Relaxed structures: Mg2Ge

In Mg2Ge, every Mg atom was replaced by Be, Cu or Sn. Each began in the structure of Mg2Ge, and the atoms and the lattice relaxed within its symmetry.

Mg2Ge (Fm-3m), relaxed in LDA (GPAW):
{"group": "Fm-3m", "cell": {"a": 6.294}, "sites": [["Ge", "4a", 0, 0, 0], ["Mg", "8c", 0.25, 0.25, 0.25]]}

Mg2Ge (Fm-3m), relaxed in rSCAN (GPAW):
{"group": "Fm-3m", "cell": {"a": 6.374}, "sites": [["Ge", "4a", 0, 0, 0], ["Mg", "8c", 0.25, 0.25, 0.25]]}

Mg2Ge (Fm-3m), relaxed in rMS-RPBEl (VASP):
{"group": "Fm-3m", "cell": {"a": 6.438}, "sites": [["Ge", "4a", 0, 0, 0], ["Mg", "8c", 0.25, 0.25, 0.25]]}

Mg2Ge (Fm-3m), relaxed in vdW-DF-cx (SIESTA):
{"group": "Fm-3m", "cell": {"a": 6.43}, "sites": [["Ge", "4a", 0, 0, 0], ["Mg", "8c", 0.25, 0.25, 0.25]]}

Be2Ge (Fm-3m), unstable to distortion according to a learned potential, relaxed in r2SCAN (VASP):
{"group": "Fm-3m", "cell": {"a": 5.36}, "sites": [["Be", "8c", 0.25, 0.25, 0.25], ["Ge", "4a", 0, 0, 0]]}

Be2Ge (Fm-3m), unstable to distortion according to a learned potential, relaxed in LDA (GPAW):
{"group": "Fm-3m", "cell": {"a": 5.299}, "sites": [["Be", "8c", 0.25, 0.25, 0.25], ["Ge", "4a", 0, 0, 0]]}

Be2Ge (Fm-3m), unstable to distortion according to a learned potential, relaxed in rSCAN (GPAW):
{"group": "Fm-3m", "cell": {"a": 5.368}, "sites": [["Be", "8c", 0.25, 0.25, 0.25], ["Ge", "4a", 0, 0, 0]]}

Be2Ge (Fm-3m), unstable to distortion according to a learned potential, relaxed in rMS-RPBEl (VASP):
{"group": "Fm-3m", "cell": {"a": 5.39}, "sites": [["Be", "8c", 0.25, 0.25, 0.25], ["Ge", "4a", 0, 0, 0]]}

Be2Ge (Fm-3m), unstable to distortion according to a learned potential, relaxed in HSE06 (VASP):
{"group": "Fm-3m", "cell": {"a": 5.356}, "sites": [["Be", "8c", 0.25, 0.25, 0.25], ["Ge", "4a", 0, 0, 0]]}

Cu2Ge (Fm-3m), relaxed in r2SCAN (VASP):
{"group": "Fm-3m", "cell": {"a": 5.625}, "sites": [["Cu", "8c", 0.25, 0.25, 0.25], ["Ge", "4a", 0, 0, 0]]}

Cu2Ge (Fm-3m), relaxed in PBEsol (VASP):
{"group": "Fm-3m", "cell": {"a": 5.6}, "sites": [["Cu", "8c", 0.25, 0.25, 0.25], ["Ge", "4a", 0, 0, 0]]}

Cu2Ge (Fm-3m), relaxed in LDA (GPAW):
{"group": "Fm-3m", "cell": {"a": 5.536}, "sites": [["Cu", "8c", 0.25, 0.25, 0.25], ["Ge", "4a", 0, 0, 0]]}

Cu2Ge (Fm-3m), relaxed in rSCAN (GPAW):
{"group": "Fm-3m", "cell": {"a": 5.628}, "sites": [["Cu", "8c", 0.25, 0.25, 0.25], ["Ge", "4a", 0, 0, 0]]}

Cu2Ge (Fm-3m), relaxed in rMS-RPBEl (VASP):
{"group": "Fm-3m", "cell": {"a": 5.624}, "sites": [["Cu", "8c", 0.25, 0.25, 0.25], ["Ge", "4a", 0, 0, 0]]}

Cu2Ge (Fm-3m), relaxed in HSE06 (VASP):
{"group": "Fm-3m", "cell": {"a": 5.68}, "sites": [["Cu", "8c", 0.25, 0.25, 0.25], ["Ge", "4a", 0, 0, 0]]}

Sn2Ge (Fm-3m), unstable to distortion according to a learned potential, relaxed in r2SCAN (VASP):
{"group": "Fm-3m", "cell": {"a": 6.918}, "sites": [["Ge", "4a", 0, 0, 0], ["Sn", "8c", 0.25, 0.25, 0.25]]}

Sn2Ge (Fm-3m), unstable to distortion according to a learned potential, relaxed in LDA (GPAW):
{"group": "Fm-3m", "cell": {"a": 6.797}, "sites": [["Ge", "4a", 0, 0, 0], ["Sn", "8c", 0.25, 0.25, 0.25]]}

Sn2Ge (Fm-3m), unstable to distortion according to a learned potential, relaxed in rSCAN (GPAW):
{"group": "Fm-3m", "cell": {"a": 6.921}, "sites": [["Ge", "4a", 0, 0, 0], ["Sn", "8c", 0.25, 0.25, 0.25]]}

Sn2Ge (Fm-3m), unstable to distortion according to a learned potential, relaxed in rMS-RPBEl (VASP):
{"group": "Fm-3m", "cell": {"a": 6.908}, "sites": [["Ge", "4a", 0, 0, 0], ["Sn", "8c", 0.25, 0.25, 0.25]]}

Sn2Ge (Fm-3m), unstable to distortion according to a learned potential, relaxed in HSE06 (VASP):
{"group": "Fm-3m", "cell": {"a": 6.929}, "sites": [["Ge", "4a", 0, 0, 0], ["Sn", "8c", 0.25, 0.25, 0.25]]}

Sn2Ge (Fm-3m), unstable to distortion according to a learned potential, relaxed in vdW-DF-cx (SIESTA):
{"group": "Fm-3m", "cell": {"a": 6.963}, "sites": [["Ge", "4a", 0, 0, 0], ["Sn", "8c", 0.25, 0.25, 0.25]]}
